Computed properties of Th4N4I3Br (I4mm)

This crystal was derived from ThNCl (P4/nmm) by replacing 25% of the Cl by Br in an ordered pattern, then replacing Cl by I.

Method
Our DFT code relaxed the cell in r2SCAN, with our DFT code's soft PAW datasets, plane waves to 500 eV, Gaussian smearing of 0.02 eV. That geometry also served for the hybrid HSE06 (our DFT code). A copy was also relaxed with PBEsol (our DFT code).

Computing times, on virtual CPUs of a shared AMD EPYC server
Method | k-points | One run
r2SCAN (our DFT code) | 5×5×5 | 1.9 min on 1 CPU
PBEsol (our DFT code) | 5×5×5 | 59 s on 1 CPU
r2SCAN+SOC (our DFT code) | 5×5×5 | 2.5 min on 2 CPUs
ωB97X (VASP) | 3×3×3 | not given
HSE06 (our DFT code) | 3×3×3 | 74 s on 2 CPUs
HSE06+BSE (VASP) | 5×5×5 | not given
One run is the wall time to compute the 12-atom cell from scratch, at fixed geometry with those k-points, plus any analysis of its bands, orbitals and charges, which differs between methods. The time of a method with +BSE in its name includes its semilocal bands and screening, but not the run whose gap it borrows.

The cell's proportions changed by 31% as it relaxed. Spin-orbit coupling is left out of the properties listed below, though the crystal holds I and Th. The formation energy's elemental references include the Br2 molecule and the I2 molecule.

Structure
The crystal is tetragonal (I4mm). Its primitive cell in extended XYZ format, in Å:
12
Lattice="-4.1 4.1 0 -4.1 -4.1 0 4.1 0 9.5539" pbc="T T T"
N -4.097 0 9.531
N -0.003 0 9.531
N -2.05 2.047 9.531
N -2.05 -2.047 9.531
Br 2.05 0 6.656
I -2.05 0 6.372
I -4.1 -2.05 3.132
I -4.1 2.05 3.132
Th -6.15 0 1.125
Th -2.05 0 1.115
Th 0 2.05 8.386
Th 0 -2.05 8.386

Properties
Method | Band gap (eV) | Formation energy (eV/atom) | Volume per atom (Å³) | Mean static permittivity
r2SCAN | 3.13 | −2.165 | 26.77 | 17.3
HSE06 | 3.87 | n/a | n/a | n/a
PBEsol | 2.54 | −1.979 | 25.20 | 17.5

In r2SCAN the gap is indirect; the valence edge is mainly N p; the conduction edge is mainly Th f and Th d. ωB97X typically makes a semiconductor's gap 4.2 eV too wide. The hybrid ωB97X in the program VASP disagrees on the band gap, giving 8.73 eV.

Stability
At 0 K, r2SCAN finds no imaginary vibration at the zone centre.